Tetragonal MgBa2Ca2Pd3O8 from first principles

This crystal was modelled from HgBa2Ca2Cu3O8 (P4/mmm) by replacing Cu by Pd, then replacing Hg by Mg.

PBEsol: plane-wave DFT (VASP), gave the structure
MACE-MPA-0: machine-learned potential, relaxed for itself

Computing times, on virtual CPUs of a shared server
Method | k-points | One run
PBEsol (VASP) | 8×8×2 | 5.4 min on 2 CPUs
MACE-MPA-0 | n/a | under 1 s on 1 CPU
One run is the wall time to compute the 16-atom cell from scratch, at fixed geometry with those k-points, plus any analysis of its bands, orbitals and charges, which differs between methods.

A machine-learned potential finds that this structure, once disturbed, distorts and gains at least 76 meV per atom. The density of states is a broadened average over interpolated bands, and can be 20% or more from the value at the Fermi level itself. The orbitals' densities at the program's own Fermi level add up to more than the PBEsol density of states. Two such values in three are over 10% too low, and some by half. A review of the runs doubts the density of states, as the average over energy may be centred away from the program's own Fermi level.

data_MgBa2Ca2Pd3O8
_symmetry_space_group_name_H-M 'P4/mmm'
_symmetry_Int_Tables_number 123
_cell_length_a 3.954
_cell_length_b 3.954
_cell_length_c 15.946
_cell_angle_alpha 90
_cell_angle_beta 90
_cell_angle_gamma 90
loop_
_atom_site_label
_atom_site_fract_x
_atom_site_fract_y
_atom_site_fract_z
O1 0 0.5 0.5
O2 0 0 0.1157
O3 0 0.5 0.2996
Ca1 0.5 0.5 0.3995
Pd1 0 0 0.3191
Pd2 0 0 0.5
Ba1 0.5 0.5 0.179
Mg1 0 0 0

Formation energy (eV/atom): PBEsol gives −1.768, MACE-MPA-0 gives −1.804
Volume per atom (Å³): PBEsol gives 15.58, MACE-MPA-0 gives 16.32
Density of states within 0.4 eV of E_F (states/eV per atom): PBEsol gives 0.32

It has no band gap in PBEsol, and the states at the Fermi level are mainly Pd d and O p.

At 0 K, MACE-MPA-0 finds it unstable, with imaginary vibration at the zone centre (down to 100i cm⁻¹).